Computed properties of MgZn3C4N8 (R-3m)

This crystal was modelled from MgCN2 (R-3m) by replacing 75% of the Mg by Zn in an ordered pattern.

How was it computed?
The geometry is from HSE06 (our DFT code, 420 eV cutoff) under symmetry constraints. Single-point runs followed with G0W0@HSE06 (VASP). Values from r2SCAN (our DFT code) follow a separate relaxation.

Computing times, on virtual CPUs of a shared AMD EPYC server
Method | k-points | One run
HSE06 (our DFT code) | 5×5×5 | 46 s on 4 CPUs
r2SCAN (our DFT code) | 5×5×5 | 26 s on 1 CPU
mBJ (VASP) | 5×5×5 | not given
DSH (our DFT code) | 3×3×3 | 60 s on 1 CPU
G0W0@HSE06 (VASP) | 2×2×2 | not given
evGW0@r2SCAN (VASP) | 2×2×2 | not given
G0W0+BSE (VASP) | 4×4×4 | not given
One run is the wall time to compute the 16-atom cell from scratch, at fixed geometry with those k-points, plus any analysis of its bands, orbitals and charges, which differs between methods. One run of DSH (our DFT code) leaves out the run for its permittivity. The time of a method with +BSE in its name includes its semilocal bands and screening, but not the run whose gap it borrows.

The G0W0@HSE06 gap is rough, as its basis and k-mesh aren't fully converged. The formation energy's elemental references include diamond-cubic C.

What does the calculation predict?
Property | Method and value
Band gap (eV) | HSE06 gives 3.40, G0W0@HSE06 gives 4.43, r2SCAN gives 2.46
Formation energy (eV/atom) | HSE06 gives −0.177, r2SCAN gives −0.288
Volume per atom (Å³) | HSE06 gives 10.80, r2SCAN gives 10.66
Harmonic-mean electron mass (m_e) | HSE06 gives 0.590, r2SCAN gives 0.627

In HSE06 the gap is indirect. The self-consistent evGW0@r2SCAN in the program VASP gives a band gap of 4.27 eV. Excitons were added by the Bethe-Salpeter equation (G0W0+BSE, in VASP), on r2SCAN bands moved rigidly to the gap of G0W0@HSE06. The equation's k-mesh and limited bands can put its refractive index 5% off, or 10% near the absorption edge. Too narrow a borrowed gap puts the excitons too low by as much, and an index too high. In G0W0+BSE, the mean refractive index at 589 nm is 2.02.

What is known of its stability?
At 0 K, PBEsol in our DFT code finds no imaginary vibration at the zone centre.

Where are the atoms?
{"space_group": "R-3m (No. 166, hexagonal axes)", "abc_angstrom": [6.533, 6.533, 14.023], "angles": [90, 90, 120], "sites": [["C", "9d", 0, 0.5, 0.5], ["C", "3b", 0, 0, 0.5], ["N", "18h", 0.333, 0.1665, 0.0797], ["N", "6c", 0, 0, 0.4129], ["Zn", "9e", 0, 0.5, 0], ["Mg", "3a", 0, 0, 0]]}